Trigonal Ga3Sc5N7P from first principles

Ga3Sc5N7P was modelled from Ga3Al5N7P (P3m1; itself made from AlN by substitution) by replacing Al by Sc.

Method
r2SCAN: meta-GGA DFT (VASP), gave the structure
HSE06: hybrid DFT (VASP), at the r2SCAN geometry
PBEsol: plane-wave DFT (VASP), relaxed for itself

Computing times, on virtual CPUs of a shared AMD EPYC server
Method | k-points | One run
r2SCAN (VASP) | 9×9×1 | 6.1 min on 1 CPU
PBEsol (VASP) | 9×9×1 | 3.2 min on 1 CPU
LAK (VASP) | 9×9×1 | 29 min on 1 CPU
revPBE0 (VASP) | 5×5×1 | 9.2 min on 16 CPUs
HSE06 (VASP) | 5×5×1 | 9.8 min on 16 CPUs
One run is the wall time to compute the 16-atom cell from scratch, at fixed geometry with those k-points, plus any analysis of its bands, orbitals and charges, which differs between methods.

The formation energy's elemental references include orthorhombic P.

Structure
Trigonal, P3m1 (No. 156), with a = 3.442 Å, c = 22.340 Å
N 1c (2/3, 1/3, 0.2177), 1b (1/3, 2/3, 0.0966), 1c (2/3, 1/3, 0.4488), 1b (1/3, 2/3, 0.3278), 1c (2/3, 1/3, 0.7389), 1c (2/3, 1/3, 0.9865), 1b (1/3, 2/3, 0.8625)
Sc 1c (2/3, 1/3, 0.1222), 1c (2/3, 1/3, 0.3532), 1c (2/3, 1/3, 0.6417), 1b (1/3, 2/3, 0.7682), 1c (2/3, 1/3, 0.8910)
P 1b (1/3, 2/3, 0.5798)
Ga 1b (1/3, 2/3, 0.2412), 1b (1/3, 2/3, 0.4738), 1b (1/3, 2/3, 0.0100)

Stability
At 0 K, the machine-learned potential SevenNet-0 finds no imaginary vibration in a supercell of 64 atoms.

Properties
Method | Band gap (eV) | Formation energy (eV/atom) | Volume per atom (Å³)
r2SCAN | 0.14 | −1.216 | 14.33
HSE06 | 0.61 | n/a | n/a
PBEsol | 0.00 | −1.113 | 14.07

The r2SCAN gap is so narrow that the bands may be crossed or inverted. revPBE0 typically makes a semiconductor's gap 0.6 eV too wide. The hybrid revPBE0 in the program VASP disagrees on the band gap, giving 1.36 eV.